Relaxed structures: TaNO

Biaxial strain was applied to TaNO in the (001) plane. Positive strain is tensile. The atoms and the rest of the lattice relaxed, so that the only stress is the imposed one.

TaNO (P21/c), relaxed in vdW-DF2 (VASP):
{"group": "P2_1/c", "cell": {"a": 5.093, "b": 5.136, "c": 5.326, "beta": 99.18}, "sites": [["N", "4e", 0.0527, 0.7443, 0.5247], ["O", "4e", 0.4389, 0.1783, 0.6505], ["Ta", "4e", 0.2084, 0.0434, 0.282]]}

TaNO (P21/c), -2% biaxial strain in the (001) plane, relaxed in r2SCAN (our DFT code):
{"group": "P2_1/c", "cell": {"a": 4.871, "b": 4.934, "c": 5.252, "beta": 98.69}, "sites": [["N", "4e", 0.0605, 0.7434, 0.5216], ["O", "4e", 0.438, 0.1771, 0.6502], ["Ta", "4e", 0.206, 0.0443, 0.2835]]}

TaNO (P21/c), -2% biaxial strain in the (001) plane, relaxed in PBEsol (our DFT code):
{"group": "P2_1/c", "cell": {"a": 4.854, "b": 4.923, "c": 5.241, "beta": 98.93}, "sites": [["N", "4e", 0.0637, 0.743, 0.5199], ["O", "4e", 0.4373, 0.1756, 0.6508], ["Ta", "4e", 0.2047, 0.0457, 0.2844]]}

TaNO (P21/c), -2% biaxial strain in the (001) plane, relaxed in vdW-DF2 (VASP):
{"group": "P2_1/c", "cell": {"a": 4.992, "b": 5.033, "c": 5.395, "beta": 98.09}, "sites": [["N", "4e", 0.0575, 0.744, 0.5252], ["O", "4e", 0.4392, 0.1815, 0.6481], ["Ta", "4e", 0.2077, 0.0409, 0.2819]]}

TaNO (P21/c), -1% biaxial strain in the (001) plane, relaxed in r2SCAN (our DFT code):
{"group": "P2_1/c", "cell": {"a": 4.921, "b": 4.985, "c": 5.218, "beta": 99.16}, "sites": [["N", "4e", 0.058, 0.7438, 0.5214], ["O", "4e", 0.438, 0.1759, 0.6515], ["Ta", "4e", 0.2065, 0.0448, 0.2837]]}

TaNO (P21/c), -1% biaxial strain in the (001) plane, relaxed in PBEsol (our DFT code):
{"group": "P2_1/c", "cell": {"a": 4.903, "b": 4.973, "c": 5.206, "beta": 99.38}, "sites": [["N", "4e", 0.0612, 0.7436, 0.5197], ["O", "4e", 0.4376, 0.1749, 0.6519], ["Ta", "4e", 0.2053, 0.046, 0.2843]]}

TaNO (P21/c), -1% biaxial strain in the (001) plane, relaxed in vdW-DF2 (VASP):
{"group": "P2_1/c", "cell": {"a": 5.043, "b": 5.084, "c": 5.358, "beta": 98.62}, "sites": [["N", "4e", 0.0551, 0.7441, 0.5248], ["O", "4e", 0.4389, 0.1795, 0.6497], ["Ta", "4e", 0.208, 0.042, 0.2819]]}

TaNO (P21/c), +1% biaxial strain in the (001) plane, relaxed in r2SCAN (our DFT code):
{"group": "P2_1/c", "cell": {"a": 5.021, "b": 5.086, "c": 5.156, "beta": 100.13}, "sites": [["N", "4e", 0.0534, 0.7442, 0.5209], ["O", "4e", 0.4376, 0.1724, 0.6546], ["Ta", "4e", 0.2074, 0.0457, 0.2843]]}

TaNO (P21/c), +1% biaxial strain in the (001) plane, relaxed in PBEsol (our DFT code):
{"group": "P2_1/c", "cell": {"a": 5.002, "b": 5.073, "c": 5.142, "beta": 100.33}, "sites": [["N", "4e", 0.0564, 0.7444, 0.5194], ["O", "4e", 0.4373, 0.1719, 0.655], ["Ta", "4e", 0.2063, 0.0465, 0.2847]]}

TaNO (P21/c), +1% biaxial strain in the (001) plane, relaxed in vdW-DF2 (VASP):
{"group": "P2_1/c", "cell": {"a": 5.145, "b": 5.187, "c": 5.296, "beta": 99.74}, "sites": [["N", "4e", 0.0504, 0.7443, 0.5248], ["O", "4e", 0.4386, 0.1765, 0.6516], ["Ta", "4e", 0.2087, 0.0445, 0.2822]]}

TaNO (P21/c), +2% biaxial strain in the (001) plane, relaxed in r2SCAN (our DFT code):
{"group": "P2_1/c", "cell": {"a": 5.07, "b": 5.136, "c": 5.129, "beta": 100.64}, "sites": [["N", "4e", 0.0511, 0.7442, 0.5208], ["O", "4e", 0.4373, 0.1704, 0.6561], ["Ta", "4e", 0.2078, 0.0462, 0.2848]]}

TaNO (P21/c), +2% biaxial strain in the (001) plane, relaxed in PBEsol (our DFT code):
{"group": "P2_1/c", "cell": {"a": 5.052, "b": 5.124, "c": 5.113, "beta": 100.8}, "sites": [["N", "4e", 0.054, 0.7446, 0.5192], ["O", "4e", 0.437, 0.1697, 0.6568], ["Ta", "4e", 0.2068, 0.0467, 0.2851]]}

TaNO (P21/c), +2% biaxial strain in the (001) plane, relaxed in LDA (VASP):
{"group": "P2_1/c", "cell": {"a": 5.026, "b": 5.103, "c": 5.087, "beta": 100.77}, "sites": [["N", "4e", 0.0547, 0.7447, 0.5184], ["O", "4e", 0.437, 0.1691, 0.6576], ["Ta", "4e", 0.207, 0.046, 0.2852]]}

TaNO (P21/c), +2% biaxial strain in the (001) plane, relaxed in vdW-DF2 (VASP):
{"group": "P2_1/c", "cell": {"a": 5.196, "b": 5.239, "c": 5.27, "beta": 100.32}, "sites": [["N", "4e", 0.048, 0.7442, 0.5253], ["O", "4e", 0.4383, 0.1746, 0.6526], ["Ta", "4e", 0.209, 0.0457, 0.2823]]}

TaNO (P21/c), +2% biaxial strain in the (001) plane, other dimensions held, relaxed in r2SCAN (our DFT code):
{"group": "P2_1/c", "cell": {"a": 5.07, "b": 5.136, "c": 5.189, "beta": 99.83}, "sites": [["N", "4e", 0.0497, 0.7437, 0.5235], ["O", "4e", 0.4378, 0.1739, 0.652], ["Ta", "4e", 0.208, 0.0471, 0.2833]]}

TaNO (P21/c), +2% biaxial strain in the (001) plane, other dimensions held, relaxed in PBEsol (our DFT code):
{"group": "P2_1/c", "cell": {"a": 5.052, "b": 5.124, "c": 5.176, "beta": 100.03}, "sites": [["N", "4e", 0.0527, 0.7439, 0.5213], ["O", "4e", 0.4374, 0.173, 0.6527], ["Ta", "4e", 0.2069, 0.0473, 0.2839]]}

TaNO (P21/c), +2% biaxial strain in the (001) plane, other dimensions held, relaxed in vdW-DF2 (VASP):
{"group": "P2_1/c", "cell": {"a": 5.196, "b": 5.239, "c": 5.329, "beta": 99.38}, "sites": [["N", "4e", 0.0461, 0.7435, 0.5287], ["O", "4e", 0.439, 0.1779, 0.6492], ["Ta", "4e", 0.2094, 0.0466, 0.2807]]}
